Relaxed structures: Sc4Cu2ZnAl

Superlattices of Sc4Cu2ZnAl and Sc4Au2ZnAl were built with (0001) interfaces. Each has n planes of Cu and then n of Au, and n was varied. Indices refer to the conventional cell of the ordered crystal (R-3m). On the cubic axes of the simpler crystal in which Al and Zn aren't told apart, (0001) is of the type {111}. Each stands free: its atoms and lattice relaxed, so the two kinds of layer share one in-plane lattice. The two pure crystals are given unstrained, in the same structure.

Sc4Cu2ZnAl (R-3m), relaxed in PBEsol:
{"group": "R-3m", "cell": {"a": 4.635, "c": 22.707}, "sites": [["Al", "3b", 0, 0, 0.5], ["Cu", "6c", 0, 0, 0.2452], ["Sc", "6c", 0, 0, 0.1224], ["Sc", "6c", 0, 0, 0.3727], ["Zn", "3a", 0, 0, 0]]}

Sc4Cu2ZnAl (R-3m), relaxed in HISS:
{"group": "R-3m", "cell": {"a": 4.705, "c": 23.015}, "sites": [["Al", "3b", 0, 0, 0.5], ["Cu", "6c", 0, 0, 0.2469], ["Sc", "6c", 0, 0, 0.1229], ["Sc", "6c", 0, 0, 0.373], ["Zn", "3a", 0, 0, 0]]}

Sc4Cu2ZnAl (R-3m), relaxed in HSE06:
{"group": "R-3m", "cell": {"a": 4.71, "c": 23.031}, "sites": [["Al", "3b", 0, 0, 0.5], ["Cu", "6c", 0, 0, 0.2469], ["Sc", "6c", 0, 0, 0.123], ["Sc", "6c", 0, 0, 0.3731], ["Zn", "3a", 0, 0, 0]]}

Sc4CuAuZnAl (R3m), 1 + 1 superlattice, unstable to distortion according to a learned potential, relaxed in PBEsol:
{"group": "R3m", "cell": {"a": 4.683, "c": 22.961}, "sites": [["Al", "3a", 0, 0, 0.4991], ["Au", "3a", 0, 0, 0.246], ["Cu", "3a", 0, 0, 0.7548], ["Sc", "3a", 0, 0, 0.12], ["Sc", "3a", 0, 0, 0.375], ["Sc", "3a", 0, 0, 0.6295], ["Sc", "3a", 0, 0, 0.875], ["Zn", "3a", 0, 0, 0.0007]]}

Sc4CuAuZnAl (R3m), 1 + 1 superlattice, unstable to distortion according to a learned potential, relaxed in HISS:
{"group": "R3m", "cell": {"a": 4.741, "c": 23.242}, "sites": [["Al", "3a", 0, 0, 0.501], ["Au", "3a", 0, 0, 0.7535], ["Cu", "3a", 0, 0, 0.2474], ["Sc", "3a", 0, 0, 0.1249], ["Sc", "3a", 0, 0, 0.3715], ["Sc", "3a", 0, 0, 0.6252], ["Sc", "3a", 0, 0, 0.8786], ["Zn", "3a", 0, 0, 0.9979]]}

Sc4CuAuZnAl (R3m), 1 + 1 superlattice, unstable to distortion according to a learned potential, relaxed in HSE06:
{"group": "R3m", "cell": {"a": 4.746, "c": 23.26}, "sites": [["Al", "3a", 0, 0, 0.4988], ["Au", "3a", 0, 0, 0.2469], ["Cu", "3a", 0, 0, 0.7526], ["Sc", "3a", 0, 0, 0.1214], ["Sc", "3a", 0, 0, 0.3749], ["Sc", "3a", 0, 0, 0.6284], ["Sc", "3a", 0, 0, 0.875], ["Zn", "3a", 0, 0, 0.0019]]}

Sc4CuAuZnAl (R-3m), 2 + 2 superlattice, unstable to distortion according to a learned potential, relaxed in PBEsol:
{"group": "R-3m", "cell": {"a": 4.686, "c": 45.941}, "sites": [["Al", "6c", 0, 0, 0.2517], ["Au", "6c", 0, 0, 0.1229], ["Cu", "6c", 0, 0, 0.3773], ["Sc", "6c", 0, 0, 0.0597], ["Sc", "6c", 0, 0, 0.1869], ["Sc", "6c", 0, 0, 0.3142], ["Sc", "6c", 0, 0, 0.4371], ["Zn", "3a", 0, 0, 0], ["Zn", "3b", 0, 0, 0.5]]}

Sc4CuAuZnAl (R-3m), 2 + 2 superlattice, unstable to distortion according to a learned potential, relaxed in HSE06:
{"group": "R-3m", "cell": {"a": 4.749, "c": 46.515}, "sites": [["Al", "6c", 0, 0, 0.2518], ["Au", "6c", 0, 0, 0.1243], ["Cu", "6c", 0, 0, 0.377], ["Sc", "6c", 0, 0, 0.0605], ["Sc", "6c", 0, 0, 0.1873], ["Sc", "6c", 0, 0, 0.3138], ["Sc", "6c", 0, 0, 0.4371], ["Zn", "3a", 0, 0, 0], ["Zn", "3b", 0, 0, 0.5]]}

Sc4CuAuZnAl (P3m1), 3 + 3 superlattice, unstable to distortion according to a learned potential, relaxed in PBEsol:
{"group": "P3m1", "cell": {"a": 4.686, "c": 22.98}, "sites": [["Al", "1a", 0, 0, 0.1621], ["Al", "1b", "1/3", "2/3", 0.5016], ["Al", "1c", "2/3", "1/3", 0.8352], ["Au", "1a", 0, 0, 0.4233], ["Au", "1b", "1/3", "2/3", 0.2445], ["Au", "1c", "2/3", "1/3", 0.5791], ["Cu", "1a", 0, 0, 0.9128], ["Cu", "1b", "1/3", "2/3", 0.7548], ["Cu", "1c", "2/3", "1/3", 0.0866], ["Sc", "1a", 0, 0, 0.0374], ["Sc", "1a", 0, 0, 0.2919], ["Sc", "1a", 0, 0, 0.5474], ["Sc", "1a", 0, 0, 0.7917], ["Sc", "1b", "1/3", "2/3", 0.1176], ["Sc", "1b", "1/3", "2/3", 0.3725], ["Sc", "1b", "1/3", "2/3", 0.6317], ["Sc", "1b", "1/3", "2/3", 0.8774], ["Sc", "1c", "2/3", "1/3", 0.2056], ["Sc", "1c", "2/3", "1/3", 0.455], ["Sc", "1c", "2/3", "1/3", 0.7104], ["Sc", "1c", "2/3", "1/3", 0.9605], ["Zn", "1a", 0, 0, 0.6728], ["Zn", "1b", "1/3", "2/3", 0.9976], ["Zn", "1c", "2/3", "1/3", 0.3302]]}

Sc4CuAuZnAl (P3m1), 3 + 3 superlattice, unstable to distortion according to a learned potential, relaxed in HSE06:
{"group": "P3m1", "cell": {"a": 4.747, "c": 23.287}, "sites": [["Al", "1a", 0, 0, 0.8379], ["Al", "1b", "1/3", "2/3", 0.4982], ["Al", "1c", "2/3", "1/3", 0.1651], ["Au", "1a", 0, 0, 0.5795], ["Au", "1b", "1/3", "2/3", 0.7518], ["Au", "1c", "2/3", "1/3", 0.4213], ["Cu", "1a", 0, 0, 0.086], ["Cu", "1b", "1/3", "2/3", 0.248], ["Cu", "1c", "2/3", "1/3", 0.9139], ["Sc", "1a", 0, 0, 0.2084], ["Sc", "1a", 0, 0, 0.4541], ["Sc", "1a", 0, 0, 0.7085], ["Sc", "1a", 0, 0, 0.9617], ["Sc", "1b", "1/3", "2/3", 0.1231], ["Sc", "1b", "1/3", "2/3", 0.3696], ["Sc", "1b", "1/3", "2/3", 0.6264], ["Sc", "1b", "1/3", "2/3", 0.8802], ["Sc", "1c", "2/3", "1/3", 0.0401], ["Sc", "1c", "2/3", "1/3", 0.2901], ["Sc", "1c", "2/3", "1/3", 0.5441], ["Sc", "1c", "2/3", "1/3", 0.7939], ["Zn", "1a", 0, 0, 0.3272], ["Zn", "1b", "1/3", "2/3", 0.0016], ["Zn", "1c", "2/3", "1/3", 0.6693]]}

Sc4Au2ZnAl (R-3m), unstable to distortion according to a learned potential, relaxed in PBEsol:
{"group": "R-3m", "cell": {"a": 4.735, "c": 23.203}, "sites": [["Al", "3b", 0, 0, 0.5], ["Au", "6c", 0, 0, 0.2449], ["Sc", "6c", 0, 0, 0.1221], ["Sc", "6c", 0, 0, 0.3727], ["Zn", "3a", 0, 0, 0]]}

Sc4Au2ZnAl (R-3m), unstable to distortion according to a learned potential, relaxed in HISS:
{"group": "R-3m", "cell": {"a": 4.782, "c": 23.428}, "sites": [["Al", "3b", 0, 0, 0.5], ["Au", "6c", 0, 0, 0.2469], ["Sc", "6c", 0, 0, 0.123], ["Sc", "6c", 0, 0, 0.3733], ["Zn", "3a", 0, 0, 0]]}

Sc4Au2ZnAl (R-3m), unstable to distortion according to a learned potential, relaxed in HSE06:
{"group": "R-3m", "cell": {"a": 4.788, "c": 23.45}, "sites": [["Al", "3b", 0, 0, 0.5], ["Au", "6c", 0, 0, 0.2471], ["Sc", "6c", 0, 0, 0.1231], ["Sc", "6c", 0, 0, 0.3734], ["Zn", "3a", 0, 0, 0]]}
